Relaxed structures: Hf2SSe2Te

In Hf2SSe2Te, one Te atom in 4 was replaced by P, Sb or I. All runs used one cell of 24 atoms, in which the atoms and the lattice relaxed.

Hf2SSe2Te (P3m1), relaxed in r2SCAN+D3(BJ):
{"group": "P3m1", "cell": {"a": 3.767, "c": 12.604}, "sites": [["Hf", "1a", 0, 0, 0.487], ["Hf", "1a", 0, 0, 0.9975], ["S", "1b", "1/3", "2/3", 0.8902], ["Se", "1b", "1/3", "2/3", 0.3677], ["Se", "1c", "2/3", "1/3", 0.1223], ["Te", "1c", "2/3", "1/3", 0.6353]]}

Hf2SSe2Te (P3m1), relaxed in r2SCAN+D3(BJ)-ATM:
{"group": "P3m1", "cell": {"a": 3.772, "c": 12.687}, "sites": [["Hf", "1b", "1/3", "2/3", 0.4869], ["Hf", "1b", "1/3", "2/3", 0.9976], ["S", "1c", "2/3", "1/3", 0.8911], ["Se", "1a", 0, 0, 0.1216], ["Se", "1c", "2/3", "1/3", 0.3685], ["Te", "1a", 0, 0, 0.6344]]}

P substituting for Te in Hf2SSe2Te (P3m1), 1 in 4, relaxed in r2SCAN+D3(BJ):
{"group": "P3m1", "cell": {"a": 7.462, "c": 12.62}, "sites": [["Hf", "1c", "2/3", "1/3", 0.0026], ["Hf", "1c", "2/3", "1/3", 0.5136], ["Hf", "3d", 0.1599, 0.3197, 0.5088], ["Hf", "3d", 0.1665, 0.3331, 0.0024], ["P", "1a", 0, 0, 0.3931], ["S", "1b", "1/3", "2/3", 0.1104], ["S", "3d", 0.3326, 0.1663, 0.1109], ["Se", "1a", 0, 0, 0.8763], ["Se", "1b", "1/3", "2/3", 0.6269], ["Se", "3d", 0.3382, 0.1691, 0.634], ["Se", "3d", 0.5, 0.0001, 0.8768], ["Te", "3d", 0.5004, 0.0007, 0.3596]]}

P substituting for Te in Hf2SSe2Te (P3m1), 1 in 4, relaxed in PBE+D3(BJ):
{"group": "P3m1", "cell": {"a": 7.386, "c": 12.344}, "sites": [["Hf", "1c", "2/3", "1/3", 0.0033], ["Hf", "1c", "2/3", "1/3", 0.5133], ["Hf", "3d", 0.1602, 0.3203, 0.5081], ["Hf", "3d", 0.1665, 0.3329, 0.0032], ["P", "1a", 0, 0, 0.3872], ["S", "1b", "1/3", "2/3", 0.1156], ["S", "3d", 0.3324, 0.1662, 0.1163], ["Se", "1a", 0, 0, 0.8715], ["Se", "1b", "1/3", "2/3", 0.6319], ["Se", "3d", 0.3379, 0.1689, 0.6388], ["Se", "3d", 0.5, 0, 0.8721], ["Te", "3d", 0.5003, 0.0006, 0.3538]]}

P substituting for Te in Hf2SSe2Te (P3m1), 1 in 4, relaxed in r2SCAN+D3(BJ)-ATM:
{"group": "P3m1", "cell": {"a": 7.473, "c": 12.708}, "sites": [["Hf", "1c", "2/3", "1/3", 0.0025], ["Hf", "1c", "2/3", "1/3", 0.5137], ["Hf", "3d", 0.1598, 0.3197, 0.5089], ["Hf", "3d", 0.1666, 0.3331, 0.0023], ["P", "1a", 0, 0, 0.3942], ["S", "1b", "1/3", "2/3", 0.1094], ["S", "3d", 0.3326, 0.1663, 0.1099], ["Se", "1a", 0, 0, 0.8771], ["Se", "1b", "1/3", "2/3", 0.626], ["Se", "3d", 0.3383, 0.1692, 0.6331], ["Se", "3d", 0.5, 0.0001, 0.8776], ["Te", "3d", 0.5004, 0.0007, 0.3607]]}

Sb substituting for Te in Hf2SSe2Te (P3m1), 1 in 4, relaxed in r2SCAN+D3(BJ):
{"group": "P3m1", "cell": {"a": 7.485, "c": 12.685}, "sites": [["Hf", "1c", "2/3", "1/3", 0.0027], ["Hf", "1c", "2/3", "1/3", 0.514], ["Hf", "3d", 0.1655, 0.3309, 0.5148], ["Hf", "3d", 0.1667, 0.3334, 0.002], ["S", "1b", "1/3", "2/3", 0.1096], ["S", "3d", 0.3329, 0.1664, 0.1095], ["Sb", "1a", 0, 0, 0.3576], ["Se", "1a", 0, 0, 0.8772], ["Se", "1b", "1/3", "2/3", 0.6326], ["Se", "3d", 0.3349, 0.1674, 0.6341], ["Se", "3d", 0.5001, 0.0002, 0.8773], ["Te", "3d", 0.5003, 0.0005, 0.3645]]}

Sb substituting for Te in Hf2SSe2Te (P3m1), 1 in 4, relaxed in PBE+D3(BJ):
{"group": "P3m1", "cell": {"a": 7.375, "c": 12.448}, "sites": [["Hf", "1c", "2/3", "1/3", 0.0041], ["Hf", "1c", "2/3", "1/3", 0.5139], ["Hf", "3d", 0.1661, 0.3322, 0.5147], ["Hf", "3d", 0.1668, 0.3336, 0.0023], ["S", "1b", "1/3", "2/3", 0.1152], ["S", "3d", 0.332, 0.166, 0.1154], ["Sb", "1a", 0, 0, 0.3493], ["Se", "1a", 0, 0, 0.8721], ["Se", "1b", "1/3", "2/3", 0.6387], ["Se", "3d", 0.3343, 0.1672, 0.6395], ["Se", "3d", 0.5004, 0.0009, 0.8725], ["Te", "3d", 0.5001, 0.0003, 0.3578]]}

Sb substituting for Te in Hf2SSe2Te (P3m1), 1 in 4, relaxed in r2SCAN+D3(BJ)-ATM:
{"group": "P3m1", "cell": {"a": 7.495, "c": 12.774}, "sites": [["Hf", "1c", "2/3", "1/3", 0.0025], ["Hf", "1c", "2/3", "1/3", 0.5141], ["Hf", "3d", 0.1655, 0.3309, 0.5148], ["Hf", "3d", 0.1667, 0.3334, 0.0019], ["S", "1b", "1/3", "2/3", 0.1086], ["S", "3d", 0.3329, 0.1665, 0.1085], ["Sb", "1a", 0, 0, 0.3587], ["Se", "1a", 0, 0, 0.878], ["Se", "1b", "1/3", "2/3", 0.6317], ["Se", "3d", 0.3349, 0.1674, 0.6332], ["Se", "3d", 0.5001, 0.0001, 0.8781], ["Te", "3d", 0.5003, 0.0005, 0.3656]]}

I substituting for Te in Hf2SSe2Te (P3m1), 1 in 4, relaxed in r2SCAN+D3(BJ):
{"group": "P3m1", "cell": {"a": 7.522, "c": 12.607}, "sites": [["Hf", "1c", "2/3", "1/3", 0.0025], ["Hf", "1c", "2/3", "1/3", 0.5121], ["Hf", "3d", 0.1667, 0.3334, 0.0021], ["Hf", "3d", 0.1706, 0.3412, 0.514], ["I", "1a", 0, 0, 0.3621], ["S", "1b", "1/3", "2/3", 0.11], ["S", "3d", 0.3332, 0.1666, 0.1104], ["Se", "1a", 0, 0, 0.8773], ["Se", "1b", "1/3", "2/3", 0.6369], ["Se", "3d", 0.3307, 0.1653, 0.6315], ["Se", "3d", 0.5002, 0.0005, 0.8774], ["Te", "3d", 0.0012, 0.5006, 0.3643]]}

I substituting for Te in Hf2SSe2Te (P3m1), 1 in 4, relaxed in PBE+D3(BJ):
{"group": "P3m1", "cell": {"a": 7.433, "c": 12.366}, "sites": [["Hf", "1c", "2/3", "1/3", 0.0026], ["Hf", "1c", "2/3", "1/3", 0.5122], ["Hf", "3d", 0.1667, 0.3334, 0.0027], ["Hf", "3d", 0.1702, 0.3404, 0.5137], ["I", "1a", 0, 0, 0.3574], ["S", "1b", "1/3", "2/3", 0.1152], ["S", "3d", 0.3336, 0.1668, 0.1154], ["Se", "1a", 0, 0, 0.8725], ["Se", "1b", "1/3", "2/3", 0.6417], ["Se", "3d", 0.3309, 0.1654, 0.6368], ["Se", "3d", 0.5001, 0.0003, 0.8725], ["Te", "3d", 0.001, 0.5005, 0.3583]]}

I substituting for Te in Hf2SSe2Te (P3m1), 1 in 4, relaxed in r2SCAN+D3(BJ)-ATM:
{"group": "P3m1", "cell": {"a": 7.533, "c": 12.691}, "sites": [["Hf", "1c", "2/3", "1/3", 0.0024], ["Hf", "1c", "2/3", "1/3", 0.5122], ["Hf", "3d", 0.1667, 0.3334, 0.002], ["Hf", "3d", 0.1707, 0.3414, 0.514], ["I", "1a", 0, 0, 0.3631], ["S", "1b", "1/3", "2/3", 0.109], ["S", "3d", 0.3332, 0.1666, 0.1095], ["Se", "1a", 0, 0, 0.8781], ["Se", "1b", "1/3", "2/3", 0.6362], ["Se", "3d", 0.3306, 0.1653, 0.6307], ["Se", "3d", 0.5002, 0.0005, 0.8782], ["Te", "3d", 0.0012, 0.5006, 0.3653]]}
